Relaxed structures: Bi2GeO5

Biaxial strain was applied to Bi2GeO5 in the (001) plane. Positive strain is tensile. The atoms and the rest of the lattice relaxed, so that the only stress is the imposed one.

Bi2GeO5 (Cmc21), relaxed in r2SCAN+rVV10:
{"group": "Cmc2_1", "cell": {"a": 15.662, "b": 5.477, "c": 5.348}, "sites": [["Bi", "8b", 0.1681, 0.2229, 0.0035], ["Ge", "4a", 0, 0.3131, 0.5303], ["O", "4a", 0, 0.4101, 0.2107], ["O", "8b", 0.0968, 0.1711, 0.5838], ["O", "8b", 0.2487, 0.0104, 0.2736]]}

Bi2GeO5 (Cmc21), +1% biaxial strain in the (001) plane, relaxed in r2SCAN:
{"group": "Cmc2_1", "cell": {"a": 15.88, "b": 5.574, "c": 5.38}, "sites": [["Bi", "8b", 0.1687, 0.2178, 0.9905], ["Ge", "4a", 0, 0.3137, 0.5386], ["O", "4a", 0, 0.4183, 0.2242], ["O", "8b", 0.0949, 0.1675, 0.5891], ["O", "8b", 0.2475, 0.0172, 0.2704]]}

Bi2GeO5 (Cmc21), +1% biaxial strain in the (001) plane, relaxed in PBEsol:
{"group": "Cmc2_1", "cell": {"a": 15.812, "b": 5.561, "c": 5.327}, "sites": [["Bi", "8b", 0.1688, 0.2214, 0.0013], ["Ge", "4a", 0, 0.3143, 0.5329], ["O", "4a", 0, 0.4058, 0.207], ["O", "8b", 0.0965, 0.1727, 0.5881], ["O", "8b", 0.2498, 0.491, 0.772]]}

Bi2GeO5 (Cmc21), +1% biaxial strain in the (001) plane, relaxed in r2SCAN+rVV10:
{"group": "Cmc2_1", "cell": {"a": 15.819, "b": 5.531, "c": 5.319}, "sites": [["Bi", "8b", 0.1684, 0.2215, 0.0009], ["Ge", "4a", 0, 0.313, 0.5321], ["O", "4a", 0, 0.4115, 0.2113], ["O", "8b", 0.0959, 0.1705, 0.5851], ["O", "8b", 0.2483, 0.0122, 0.2737]]}

Bi2GeO5 (Cmc21), +2% biaxial strain in the (001) plane, relaxed in r2SCAN:
{"group": "Cmc2_1", "cell": {"a": 16.037, "b": 5.629, "c": 5.364}, "sites": [["Bi", "8b", 0.1689, 0.2161, 0.9861], ["Ge", "4a", 0, 0.3139, 0.5412], ["O", "4a", 0, 0.4203, 0.2268], ["O", "8b", 0.094, 0.1671, 0.5906], ["O", "8b", 0.2467, 0.0209, 0.2708]]}

Bi2GeO5 (Cmc21), +2% biaxial strain in the (001) plane, relaxed in PBEsol:
{"group": "Cmc2_1", "cell": {"a": 15.969, "b": 5.616, "c": 5.304}, "sites": [["Bi", "8b", 0.1691, 0.2202, 0.9979], ["Ge", "4a", 0, 0.3143, 0.5354], ["O", "4a", 0, 0.4076, 0.2089], ["O", "8b", 0.0956, 0.1722, 0.5898], ["O", "8b", 0.2498, 0.0109, 0.2715]]}

Bi2GeO5 (Cmc21), +2% biaxial strain in the (001) plane, relaxed in r2SCAN+rVV10:
{"group": "Cmc2_1", "cell": {"a": 15.976, "b": 5.586, "c": 5.296}, "sites": [["Bi", "8b", 0.1687, 0.2201, 0.9975], ["Ge", "4a", 0, 0.313, 0.5342], ["O", "4a", 0, 0.4131, 0.2127], ["O", "8b", 0.095, 0.17, 0.5866], ["O", "8b", 0.2478, 0.0149, 0.2738]]}

Bi2GeO5 (Cmc21), +3% biaxial strain in the (001) plane, relaxed in r2SCAN+rVV10:
{"group": "Cmc2_1", "cell": {"a": 16.133, "b": 5.641, "c": 5.278}, "sites": [["Bi", "8b", 0.1689, 0.2186, 0.9933], ["Ge", "4a", 0, 0.3133, 0.5367], ["O", "4a", 0, 0.4148, 0.2148], ["O", "8b", 0.0941, 0.1697, 0.5883], ["O", "8b", 0.2471, 0.0185, 0.274]]}

Bi2GeO5 (Cmc21), +3% biaxial strain in the (001) plane, other dimensions held, relaxed in r2SCAN+rVV10:
{"group": "Cmc2_1", "cell": {"a": 16.133, "b": 5.641, "c": 5.348}, "sites": [["Bi", "8b", 0.169, 0.2165, 0.9865], ["Ge", "4a", 0, 0.3137, 0.5411], ["O", "4a", 0, 0.4195, 0.2252], ["O", "8b", 0.0938, 0.1676, 0.5904], ["O", "8b", 0.2464, 0.0213, 0.2713]]}
